BeHg2Zn2Se5 (R3m)

This crystal was built from CdHg2Zn2S5 (R3m; itself made from ZnS by substitution) by replacing S by Se, then replacing Cd by Be.

Our DFT code relaxed the cell in r2SCAN, with our DFT code's soft PAW datasets, plane waves to 500 eV, Gaussian smearing of 0.02 eV. That geometry also served for the hybrid HSE06 (VASP). A copy was also relaxed with PBEsol (our DFT code).

Computing times, on virtual CPUs of a shared AMD EPYC server
Method | k-points | One run
r2SCAN (our DFT code) | 7×7×7 | 3.5 min on 1 CPU
PBEsol (our DFT code) | 7×7×7 | 2.1 min on 1 CPU
MS0 (VASP) | 7×7×7 | not given
r2SCAN+rVV10 (our DFT code) | 7×7×7 | 1.9 min on 1 CPU
HSE06 (VASP) | 4×4×4 | not given
One run is the wall time to compute the 10-atom cell from scratch, at fixed geometry with those k-points, plus any analysis of its bands, orbitals and charges, which differs between methods.

Spin-orbit coupling is left out of the properties listed below, though the crystal holds Hg.

Property | Method and value
Band gap (eV) | r2SCAN gives 0.38, HSE06 gives 0.87, PBEsol gives 0.00
Formation energy (eV/atom) | r2SCAN gives −0.552, PBEsol gives −0.438
Volume per atom (Å³) | r2SCAN gives 24.15, PBEsol gives 23.67
Bulk modulus (GPa) | r2SCAN gives 59, PBEsol gives 59
Harmonic-mean electron mass (m_e) | r2SCAN gives 0.068
Harmonic-mean hole mass (m_e) | r2SCAN gives 0.19

In r2SCAN the valence edge is mainly Se p; the conduction edge is mainly Hg s and Se s.

At 0 K, PBEsol finds no imaginary vibration at the zone centre, though the machine-learned potential PET-OMat-S finds a vibration that is very soft or unstable.

Trigonal, R3m (No. 160, hexagonal axes), with a = 4.055 Å, c = 50.882 Å
Se 3a (0, 0, 0.3172), 3a (0, 0, 0.9195), 3a (0, 0, 0.5225), 3a (0, 0, 0.7805), 3a (0, 0, 0.0395)
Zn 3a (0, 0, 0.2691), 3a (0, 0, 0.8716)
Be 3a (0, 0, 0.9963)
Hg 3a (0, 0, 0.4710), 3a (0, 0, 0.7294)

Be has 4 Se at 2.19 to 2.43 Å; Zn has 4 Se at 2.44 to 2.48 Å; Hg has 4 Se at 2.60 to 2.64 Å.